Relaxed structures: Fe13Co3

One point defect at a time was put into Fe13Co3: Co vacancy (site 1 of 3); Co vacancy (site 3 of 3). The perfect cell has 32 atoms. Its lattice was held, and the atoms relaxed.

A neutral Co vacancy (site 1 of 3) in Fe13Co3 (P4/mmm), 32-atom cell, spin-polarized, relaxed in r2SCAN:
{"group": "I4/mmm", "cell": {"a": 8.054, "c": 11.392}, "sites": [["Co", "2a", 0, 0, 0], ["Co", "4c", 0, 0.5, 0], ["Co", "4d", 0, 0.5, 0.25], ["Fe", "4e", 0, 0, 0.247], ["Fe", "8f", 0.25, 0.25, 0.25], ["Fe", "8h", 0.2474, 0.2474, 0], ["Fe", "16n", 0, 0.243, 0.3802], ["Fe", "16n", 0, 0.2536, 0.1249]]}

A neutral Co vacancy (site 1 of 3) in Fe13Co3 (P4/mmm), 32-atom cell, spin-polarized, relaxed in PBEsol:
{"group": "I4/mmm", "cell": {"a": 7.921, "c": 11.191}, "sites": [["Co", "2b", 0, 0, 0.5], ["Co", "4c", 0, 0.5, 0], ["Co", "4d", 0, 0.5, 0.25], ["Fe", "4e", 0, 0, 0.2509], ["Fe", "8f", 0.25, 0.25, 0.25], ["Fe", "8h", 0.2491, 0.2491, 0.5], ["Fe", "16n", 0, 0.2433, 0.1217], ["Fe", "16n", 0, 0.2509, 0.3746]]}

A neutral Co vacancy (site 3 of 3) in Fe13Co3 (P4/mmm), 32-atom cell, spin-polarized, relaxed in r2SCAN:
{"group": "I4/mmm", "cell": {"a": 8.054, "c": 11.392}, "sites": [["Co", "2b", 0, 0, 0.5], ["Co", "4c", 0, 0.5, 0], ["Co", "4e", 0, 0, 0.2524], ["Fe", "4d", 0, 0.5, 0.25], ["Fe", "8f", 0.25, 0.25, 0.25], ["Fe", "8h", 0.247, 0.247, 0.5], ["Fe", "16n", 0, 0.2395, 0.12], ["Fe", "16n", 0, 0.2498, 0.3755]]}

A neutral Co vacancy (site 3 of 3) in Fe13Co3 (P4/mmm), 32-atom cell, spin-polarized, relaxed in PBEsol:
{"group": "I4/mmm", "cell": {"a": 7.921, "c": 11.191}, "sites": [["Co", "2a", 0, 0, 0], ["Co", "4c", 0, 0.5, 0], ["Co", "4e", 0, 0, 0.2484], ["Fe", "4d", 0, 0.5, 0.25], ["Fe", "8f", 0.25, 0.25, 0.25], ["Fe", "8h", 0.2486, 0.2486, 0], ["Fe", "16n", 0, 0.2429, 0.3785], ["Fe", "16n", 0, 0.2509, 0.1251]]}
